Relaxed structures: B6P

Hydrostatic pressure was applied to B6P. The atoms and the lattice relaxed at each pressure.

B6P (R-3m), relaxed in LDA (VASP):
{"group": "R-3m", "cell": {"a": 5.938, "c": 11.713}, "sites": [["B", "18h", 0.0228, 0.5114, 0.695], ["B", "18h", 0.1042, 0.2085, 0.8825], ["P", "6c", 0, 0, 0.4049]]}

B6P (R-3m), at 5 GPa, relaxed in PBEsol (GPAW):
{"group": "R-3m", "cell": {"a": 5.927, "c": 11.675}, "sites": [["B", "18h", 0.0222, 0.5111, 0.695], ["B", "18h", 0.1041, 0.2083, 0.882], ["P", "6c", 0, 0, 0.4049]]}

B6P (R-3m), at 5 GPa, relaxed in LDA (VASP):
{"group": "R-3m", "cell": {"a": 5.897, "c": 11.609}, "sites": [["B", "18h", 0.0224, 0.5112, 0.695], ["B", "18h", 0.1041, 0.2082, 0.8822], ["P", "6c", 0, 0, 0.4048]]}

B6P (R-3m), at 10 GPa, relaxed in PBEsol (GPAW):
{"group": "R-3m", "cell": {"a": 5.889, "c": 11.575}, "sites": [["B", "18h", 0.0219, 0.511, 0.695], ["B", "18h", 0.104, 0.208, 0.8817], ["P", "6c", 0, 0, 0.4049]]}

B6P (R-3m), at 10 GPa, relaxed in LDA (VASP):
{"group": "R-3m", "cell": {"a": 5.86, "c": 11.513}, "sites": [["B", "18h", 0.0222, 0.5111, 0.695], ["B", "18h", 0.104, 0.2079, 0.8818], ["P", "6c", 0, 0, 0.4048]]}

B6P (R-3m), at 15 GPa, relaxed in PBEsol (GPAW):
{"group": "R-3m", "cell": {"a": 5.854, "c": 11.482}, "sites": [["B", "18h", 0.0217, 0.5108, 0.695], ["B", "18h", 0.1038, 0.2077, 0.8814], ["P", "6c", 0, 0, 0.4048]]}

B6P (R-3m), at 15 GPa, relaxed in LDA (VASP):
{"group": "R-3m", "cell": {"a": 5.825, "c": 11.422}, "sites": [["B", "18h", 0.0219, 0.511, 0.695], ["B", "18h", 0.1038, 0.2077, 0.8815], ["P", "6c", 0, 0, 0.4047]]}

B6P (R-3m), at 15 GPa, relaxed in r2SCAN (VASP):
{"group": "R-3m", "cell": {"a": 5.861, "c": 11.537}, "sites": [["B", "18h", 0.0212, 0.5106, 0.6951], ["B", "18h", 0.1042, 0.2085, 0.8817], ["P", "6c", 0, 0, 0.4052]]}
